Relaxed structures: GeCO4

Hydrostatic pressure was applied to GeCO4. The atoms and the lattice relaxed at each pressure.

GeCO4 (C2), at 5 GPa, relaxed in PBE (VASP):
{"group": "C2", "cell": {"a": 8.68, "b": 5.27, "c": 6.533, "beta": 90.74}, "sites": [["C", "4c", 0.1333, 0.5214, 0.991], ["Ge", "4c", 0.1699, 0.55, 0.4399], ["O", "2a", 0, 0.3739, 0], ["O", "2b", 0, 0.3876, 0.5], ["O", "4c", 0.1655, 0.8749, 0.4974], ["O", "4c", 0.1867, 0.5852, 0.8276], ["O", "4c", 0.1959, 0.5877, 0.1644]]}
